Relaxed structures: ScMoO4F

Films of ScMoO4F were cut with (001) or (110) faces. Each has the bulk's composition, and bare surfaces. Indices refer to the conventional cell of the ordered crystal (C2/m). The in-plane lattice was held at the bulk's, and all atoms relaxed.

ScMoO4F (C2/m), relaxed in PBEsol:
{"group": "C2/m", "cell": {"a": 9.193, "b": 7.021, "c": 8.581, "beta": 120.51}, "sites": [["F", "4i", 0.0834, 0, 0.9219], ["Mo", "4i", 0.1317, 0.5, 0.3023], ["O", "4i", 0.0784, 0.5, 0.7437], ["O", "4i", 0.23, 0, 0.4612], ["O", "8j", 0.168, 0.2952, 0.2083], ["Sc", "4i", 0.1731, 0, 0.1921]]}

ScMoO4F (C2/m), relaxed in r2SCAN:
{"group": "C2/m", "cell": {"a": 9.132, "b": 7.046, "c": 8.26, "beta": 118.77}, "sites": [["F", "4i", 0.0756, 0, 0.9076], ["Mo", "4i", 0.1355, 0.5, 0.2946], ["O", "4i", 0.0744, 0.5, 0.7519], ["O", "4i", 0.2322, 0, 0.464], ["O", "8j", 0.1734, 0.296, 0.1975], ["Sc", "4i", 0.178, 0, 0.1868]]}

ScMoO4F (C2/m), relaxed in r2SCAN+D3(BJ) (doubtful: it relaxed to a cell whose proportions differ from the given one's by over 8%):
{"group": "C2/m", "cell": {"a": 8.987, "b": 7.04, "c": 7.993, "beta": 117.2}, "sites": [["F", "4i", 0.0725, 0, 0.8984], ["Mo", "4i", 0.1409, 0.5, 0.2915], ["O", "4i", 0.0691, 0.5, 0.7495], ["O", "4i", 0.2262, 0, 0.464], ["O", "8j", 0.1774, 0.2958, 0.189], ["Sc", "4i", 0.1802, 0, 0.1829]]}

The (001) surface of ScMoO4F (C2/m), 14.8 Å film, relaxed in HSE06:
28
Lattice="5.7956 -0.0074 0 -1.5318 5.5895 0 0 0 26.6327" pbc="T T F"
F -1.446 5.524 5.884
Sc -0.646 4.913 7.404
O 0.99 3.664 7.493
O 2.117 1.012 7.613
O 3.845 3.274 7.613
Mo 2.294 2.668 8.124
O -1.372 5.467 9.302
O 2.231 2.715 9.877
Mo -1.23 5.359 11.049
O 0.129 4.321 11.418
O 0.573 1.358 11.724
O 3.104 4.672 11.724
Sc 1.735 3.094 11.869
F 3.2 1.975 12.756
F 1.446 3.315 13.877
Sc 2.911 2.196 14.763
O 1.542 0.618 14.909
O 4.073 3.932 14.909
O 4.517 0.969 15.214
Mo -1.452 5.528 15.584
O 2.415 2.575 16.756
O -1.309 5.42 17.33
Mo 2.352 2.623 18.508
O 0.801 2.016 19.02
O 2.529 4.279 19.02
O 3.656 1.627 19.14
Sc 5.292 0.378 19.229
F -1.236 5.363 20.748

The (001) surface of ScMoO4F (C2/m), 14.8 Å film, relaxed in PBEsol:
28
Lattice="5.7836 -0.0001 0 -1.5215 5.5799 0 0 0 26.6327" pbc="T T F"
F -1.41 5.495 5.908
Sc -0.62 4.891 7.433
O 1.011 3.645 7.485
O 2.146 0.975 7.645
O 3.886 3.253 7.645
Mo 2.315 2.65 8.15
O -1.381 5.472 9.298
O 2.233 2.712 9.913
Mo -1.235 5.361 11.058
O 0.133 4.316 11.431
O 0.558 1.381 11.744
O 3.077 4.678 11.744
Sc 1.731 3.096 11.889
F 3.202 1.972 12.744
F 1.441 3.317 13.889
Sc 2.913 2.193 14.744
O 1.566 0.611 14.889
O 4.085 3.908 14.889
O 4.51 0.973 15.202
Mo -1.427 5.508 15.575
O 2.41 2.577 16.72
O -1.281 5.397 17.335
Mo 2.328 2.639 18.483
O 0.758 2.036 18.988
O 2.498 4.313 18.988
O 3.632 1.643 19.147
Sc 5.263 0.398 19.2
F -1.252 5.374 20.725

The (001) surface of ScMoO4F (C2/m), 14.8 Å film, relaxed in r2SCAN:
28
Lattice="5.7659 0.0287 0 -1.4891 5.5703 0 0 0 26.6327" pbc="T T F"
F 5.646 0.12 6.047
O 0.895 3.749 7.532
Sc -0.748 5.004 7.518
O 2.024 1.081 7.715
O 3.766 3.361 7.715
Mo 2.193 2.758 8.208
O -1.488 5.569 9.402
O 2.095 2.833 9.971
Mo -1.348 5.463 11.164
O 0.017 4.42 11.551
O 0.417 1.487 11.854
O 2.952 4.806 11.854
Sc 1.627 3.19 11.962
F 3.166 2.015 12.646
F 1.489 3.295 13.987
Sc 3.028 2.12 14.671
O 1.703 0.504 14.779
O 4.238 3.823 14.779
O 4.638 0.89 15.082
Mo -1.252 5.389 15.468
O 2.56 2.477 16.662
O -1.112 5.282 17.23
Mo 2.462 2.552 18.424
O 0.889 1.949 18.918
O 2.631 4.229 18.918
Sc 5.403 0.306 19.114
O 3.76 1.561 19.1
F -0.991 5.19 20.586

The (001) surface of ScMoO4F (C2/m), 14.8 Å film, relaxed in r2SCAN+D3(BJ):
28
Lattice="5.7075 0.07 0 -1.434 5.5249 0 0 0 26.6327" pbc="T T F"
F 5.508 0.222 6.129
O 0.891 3.749 7.566
Sc -0.755 5.007 7.583
O 2.01 1.084 7.787
O 3.756 3.37 7.787
Mo 2.178 2.766 8.265
O 5.606 0.147 9.439
O 2.058 2.858 10.024
Mo -1.387 5.489 11.201
O -0.021 4.446 11.574
O 0.337 1.548 11.906
O 2.869 4.862 11.906
Sc 1.581 3.222 12.002
F 3.14 2.031 12.606
F 1.506 3.279 14.027
Sc 3.065 2.088 14.631
O 1.777 0.448 14.727
O 4.309 3.762 14.727
O 4.667 0.865 15.059
Mo -1.109 5.276 15.431
O 2.588 2.453 16.608
O -0.96 5.163 17.193
Mo 2.468 2.544 18.367
O 0.89 1.94 18.845
O 2.636 4.226 18.845
Sc 5.401 0.304 19.049
O 3.755 1.561 19.066
F -0.862 5.088 20.504

The (110) surface of ScMoO4F (C2/m), 10.5 Å film, relaxed in HSE06:
28
Lattice="5.7929 0.0271 0 -2.2879 7.927 0 0 0 22.6315" pbc="T T F"
F 5.477 1.029 5.356
Sc 5.266 1.798 6.992
O -0.265 3.733 7.014
O -0.397 6.577 7.394
O 3.558 1.403 7.981
Mo -0.129 5.108 8.169
O 0.741 1.239 8.464
O 1.489 5.123 8.883
Mo 2.322 1.309 9.235
O -1.347 4.861 9.429
O 2.392 2.773 10.162
O 0.298 7.9 10.318
Sc 2.722 4.863 10.498
F 2.86 6.837 10.944
F 1.084 5.258 11.687
Sc 1.222 7.231 12.134
O 3.646 4.195 12.313
O 3.84 1.395 12.469
O -0.501 7.206 13.203
Mo 3.91 2.858 13.396
O 2.455 6.971 13.749
O -0.301 2.901 14.167
Mo -1.72 6.959 14.462
O 2.674 2.764 14.65
O -1.451 5.49 15.238
O 0.704 0.407 15.618
Sc 0.966 2.369 15.639
F 0.755 3.138 17.276

The (110) surface of ScMoO4F (C2/m), 10.5 Å film, relaxed in PBEsol:
28
Lattice="5.7836 -0.0001 0 -2.3218 7.8516 0 0 0 22.6315" pbc="T T F"
F -0.139 1.333 5.318
Sc -0.494 2.028 6.962
O -0.33 4.012 7.019
O -0.303 6.864 7.664
O 3.594 1.423 7.831
Mo -0.085 5.278 8.285
O 0.729 1.425 8.422
O 1.56 5.118 8.924
Mo 2.365 1.286 9.109
O -1.272 4.958 9.565
O 2.554 2.739 10.06
O 0.285 7.818 10.258
Sc 2.755 4.8 10.568
F 2.824 6.789 10.975
F 1.057 5.156 11.657
Sc 1.126 7.145 12.064
O 3.596 4.127 12.373
O 3.649 1.354 12.571
O -0.631 6.987 13.066
Mo 3.838 2.807 13.523
O 2.321 6.827 13.707
O -0.31 2.668 14.209
Mo -1.818 6.667 14.347
O 2.609 2.67 14.801
O 4.184 5.081 14.968
O 0.749 0.081 15.613
Sc 0.913 2.065 15.67
F 0.558 2.761 17.313

The (110) surface of ScMoO4F (C2/m), 10.5 Å film, relaxed in r2SCAN:
28
Lattice="5.7659 -0.1139 0 -2.4691 7.6865 0 0 0 22.6315" pbc="T T F"
F 5.377 0.921 5.369
Sc 5.123 1.736 6.984
O -0.343 3.826 6.983
O -0.452 6.666 7.622
O 3.361 1.44 7.888
Mo -0.173 5.096 8.254
O 0.516 1.197 8.494
O 1.476 4.995 8.897
Mo 2.164 1.147 9.166
O -1.367 4.724 9.516
O 2.264 2.565 10.183
O 0.062 7.492 10.254
Sc 2.647 4.617 10.558
F 2.706 6.602 10.978
F 0.928 4.945 11.654
Sc 0.987 6.93 12.073
O 3.839 1.296 12.449
O 3.572 4.056 12.377
O -0.765 6.938 13.115
Mo 3.939 2.714 13.465
O 2.158 6.552 13.735
O -0.178 2.778 14.138
Mo -1.959 6.566 14.378
O 2.742 2.421 14.743
O 4.086 4.882 15.01
O 0.68 0.149 15.648
Sc 0.98 2.125 15.648
F 0.726 2.94 17.262

The (110) surface of ScMoO4F (C2/m), 10.5 Å film, relaxed in r2SCAN+D3(BJ):
28
Lattice="5.7039 -0.2039 0 -2.5672 7.553 0 0 0 22.6315" pbc="T T F"
F 5.021 0.558 5.481
O -0.382 3.625 6.981
Sc 4.888 1.473 7.055
O -0.582 6.465 7.599
O 3.106 1.467 7.972
Mo -0.26 4.909 8.242
O 0.303 0.986 8.582
O 1.391 4.856 8.887
Mo 1.953 1.044 9.252
O -1.45 4.505 9.501
O 1.975 2.425 10.325
O -0.113 7.24 10.262
Sc 2.52 4.455 10.563
F 2.6 6.434 10.968
F 0.805 4.795 11.664
Sc 0.885 6.774 12.069
O 3.997 1.252 12.307
O 3.518 3.989 12.37
O -0.849 6.928 13.131
Mo 4.019 2.632 13.379
O 2.014 6.373 13.745
O -0.035 2.894 14.049
Mo -2.038 6.524 14.389
O 2.867 2.209 14.659
O 3.987 4.764 15.033
Sc 1.085 2.204 15.576
O 0.651 0.255 15.65
F 0.951 3.118 17.15
